LiLaRu2O6 (P4/mmm)

LiLaRu2O6 was derived from NaLaRu2O6 (P4/mmm; itself made from SrRuO3 by substitution) by replacing Na by Li.

We optimised the atoms and lattice with plane-wave PBE in Quantum ESPRESSO, keeping the symmetry. For comparison we relaxed it with the machine-learned potential SevenNet-l3i5.

Computing times, on virtual CPUs of a shared server
Method | k-points | One run
PBE (Quantum ESPRESSO) | 8×8×4 | 2.4 min on 8 CPUs
SevenNet-l3i5 | n/a | 1 s on 1 CPU
One run is the wall time to compute the 10-atom cell from scratch, at fixed geometry with those k-points, plus any analysis of its bands, orbitals and charges, which differs between methods.

A machine-learned potential finds that this structure, once disturbed, distorts and gains at least 111 meV per atom. The density of states is a broadened average over interpolated bands, and can be 20% or more from the value at the Fermi level itself. PBE often misses the gap of magnetic compounds like this one. The spins were started parallel, and another order may lie lower.

Tetragonal, P4/mmm (No. 123), with a = 3.954 Å, c = 7.738 Å
O 1a (0, 0, 0), 4i (0, 1/2, 0.226), 1b (0, 0, 1/2)
Li 1d (1/2, 1/2, 1/2)
Ru 2g (0, 0, 0.260)
La 1c (1/2, 1/2, 0)

At 0 K, SevenNet-l3i5 finds it unstable, with imaginary vibration at the zone centre (down to 261i cm⁻¹).

Property | PBE | SevenNet-l3i5
Formation energy (eV/atom) | −1.621 | −1.601
Spin moment per atom (μB) | 0.14 | n/a
Volume per atom (Å³) | 12.09 | 12.32
Bulk modulus (GPa) | n/a | 168
Density of states at E_F (states/eV per atom) | 0.68 | n/a

It has no band gap in PBE, and the states at the Fermi level are mainly Ru d and O p.